Relaxed structures: Sc2Ge2S5

The amount of Hf in a sheet of Sc2Ge2S5 was varied, by putting it in place of one Sc atom in cells of 36 and 18 atoms. In each cell the atoms and the in-plane lattice relaxed.

A sheet of Sc2Ge2S5, relaxed in PBEsol (GPAW):
9
Lattice="3.7256 0 0 -1.8628 3.2265 0 0 0 25.1557" pbc="T T F"
S 1.863 1.076 6.568
Sc 0 0 7.762
S 0 2.151 9.447
Ge 1.863 1.076 11.028
S 0 0 12.578
Ge 0 2.151 14.128
S 1.863 1.076 15.709
Sc 0 0 17.394
S 0 2.151 18.588

A sheet of Sc2Ge2S5, relaxed in rev-vdW-DF2 (CP2K):
9
Lattice="3.7752 0 0 -1.8876 3.2694 0 0 0 25.1557" pbc="T T F"
S 1.888 1.09 6.455
Sc 0 0 7.641
S 0 2.18 9.328
Ge 1.888 1.09 10.971
S 0 0 12.578
Ge 0 2.18 14.184
S 1.888 1.09 15.828
Sc 0 0 17.515
S 0 2.18 18.701

Hf substituting for Sc in a sheet of Sc2Ge2S5, 25% Hf, relaxed in PBEsol (GPAW) (doubtful):
18
Lattice="0 6.4171 0 -3.6561 0 0 0 0 25.1557" pbc="T T F"
S -1.828 1.158 6.348
S 0 4.386 6.375
Hf 0 0.06 7.653
Sc -1.828 3.288 7.684
S 0 2.171 9.286
S -1.828 5.463 9.27
Ge -1.828 1.107 11.034
Ge 0 4.3 11.048
S -1.828 3.215 12.553
S 0 6.413 12.577
Ge 0 2.105 14.224
Ge -1.828 5.321 14.201
S -1.828 0.997 15.803
S 0 4.211 15.817
Sc -1.828 3.13 17.519
Sc 0 6.331 17.527
S 0 2.049 18.736
S -1.828 5.258 18.746

Hf substituting for Sc in a sheet of Sc2Ge2S5, 25% Hf, relaxed in rev-vdW-DF2 (CP2K):
18
Lattice="0 6.4393 0 -3.694 0 0 0 0 25.1557" pbc="T T F"
S -1.847 1.153 6.026
S 0 4.405 6.065
Hf 0 0.075 7.332
Sc -1.847 3.31 7.397
S 0 2.182 8.911
S -1.847 5.503 8.906
Ge -1.847 1.078 10.961
Ge 0 4.294 11.07
S 0 6.435 12.517
S -1.847 3.224 12.597
Ge 0 2.107 14.423
Ge -1.847 5.332 14.358
S -1.847 1.008 16.097
S 0 4.218 16.067
Sc -1.847 3.138 17.805
Sc 0 6.362 17.809
S 0 2.067 19.032
S -1.847 5.283 19.027
